Relaxed structures: GeSi2

Films of GeSi2 were cut with (010) or (100) faces. Hydrogen caps every broken bond. Indices refer to the conventional cell of the ordered crystal (Imm2). On the cubic axes of the simpler crystal in which Si and Ge aren't told apart, (010) is of the type {110} and (100) is of the type {110}. The in-plane lattice was held at the bulk's, and all atoms relaxed.

The (010) surface of GeSi2 (Imm2), 11.7 Å film, hydrogen-capped, relaxed in r2SCAN (VASP):
16
Lattice="3.899 0 0 0 5.5031 0 0 0 25.3143" pbc="T T F"
H 0 1.897 6.552
H 1.95 4.985 6.618
Ge 0 2.762 7.824
Si 1.95 4.127 7.838
Si 0 1.332 9.74
Si 1.95 5.498 9.742
Ge 0 2.745 11.68
Si 1.95 4.138 11.659
Ge 1.95 5.497 13.635
Si 0 1.387 13.656
Si 0 2.747 15.572
Si 1.95 4.084 15.575
Ge 1.95 0.011 17.49
Si 0 1.375 17.476
H 0 2.233 18.697
H 1.95 4.648 18.762

The (010) surface of GeSi2 (Imm2), 11.7 Å film, hydrogen-capped, relaxed in PBEsol (GPAW):
16
Lattice="3.9064 0 0 0 5.5102 0 0 0 25.3143" pbc="T T F"
H 0 1.882 6.523
H 1.953 5.007 6.6
Ge 0 2.764 7.815
Si 1.953 4.134 7.833
Si 0 1.331 9.736
Si 1.953 5.506 9.738
Ge 0 2.75 11.678
Si 1.953 4.146 11.655
Ge 1.953 5.505 13.636
Si 0 1.391 13.66
Si 0 2.751 15.576
Si 1.953 4.086 15.579
Ge 1.953 0.009 17.5
Si 0 1.379 17.482
H 0 2.252 18.714
H 1.953 4.637 18.792

The (100) surface of GeSi2 (Imm2), 7.8 Å film, hydrogen-capped, relaxed in r2SCAN (VASP):
36
Lattice="11.6825 0 0 0 5.5031 0 0 0 21.3983" pbc="T T F"
H 1.921 0.866 6.536
H 9.762 0.866 6.536
H 5.841 0.891 6.623
H 0 3.239 6.606
H 3.926 3.299 6.572
H 7.756 3.299 6.572
Si 0 4.109 7.817
Si 3.924 4.159 7.791
Si 7.758 4.159 7.791
Ge 1.945 5.487 7.797
Si 5.841 5.501 7.82
Ge 9.738 5.487 7.797
Si 5.841 1.346 9.742
Si 1.924 1.396 9.723
Si 9.758 1.396 9.723
Si 0 2.749 9.729
Ge 3.899 2.756 9.726
Ge 7.784 2.756 9.726
Ge 1.942 0.005 11.673
Ge 9.74 0.005 11.673
Si 0 4.097 11.656
Si 3.917 4.148 11.675
Si 7.766 4.148 11.675
Si 5.841 5.5 11.669
Si 1.917 1.407 13.608
Si 5.841 1.357 13.581
Si 9.765 1.407 13.608
Si 0 2.75 13.578
Ge 3.897 2.735 13.601
Ge 7.786 2.735 13.601
H 1.915 0.548 14.827
H 5.841 0.487 14.793
H 9.768 0.548 14.827
H 0 3.642 14.775
H 3.921 3.617 14.862
H 7.762 3.617 14.862

The (100) surface of GeSi2 (Imm2), 7.8 Å film, hydrogen-capped, relaxed in PBEsol (GPAW):
36
Lattice="11.6995 0 0 0 5.5102 0 0 0 21.3983" pbc="T T F"
H 1.918 0.884 6.509
H 9.781 0.884 6.509
H 5.85 0.91 6.61
H 0 3.221 6.592
H 3.937 3.291 6.554
H 7.763 3.291 6.554
Si 5.85 0 7.817
Si 0 4.108 7.814
Si 3.932 4.165 7.785
Si 7.767 4.165 7.785
Ge 1.946 5.494 7.789
Ge 9.753 5.494 7.789
Si 5.85 1.344 9.742
Si 1.925 1.398 9.72
Si 9.775 1.398 9.72
Si 0 2.751 9.729
Ge 3.905 2.76 9.726
Ge 7.795 2.76 9.726
Ge 1.945 0.004 11.673
Ge 9.754 0.004 11.673
Si 0 4.099 11.656
Si 3.925 4.153 11.678
Si 7.774 4.153 11.678
Si 5.85 5.507 11.67
Si 1.917 1.41 13.613
Si 5.85 1.353 13.585
Si 9.782 1.41 13.613
Ge 3.904 2.739 13.609
Ge 7.796 2.739 13.609
Si 0 2.755 13.581
H 1.913 0.536 14.844
H 5.85 0.466 14.806
H 9.787 0.536 14.844
H 0 3.665 14.788
H 3.932 3.639 14.889
H 7.768 3.639 14.889
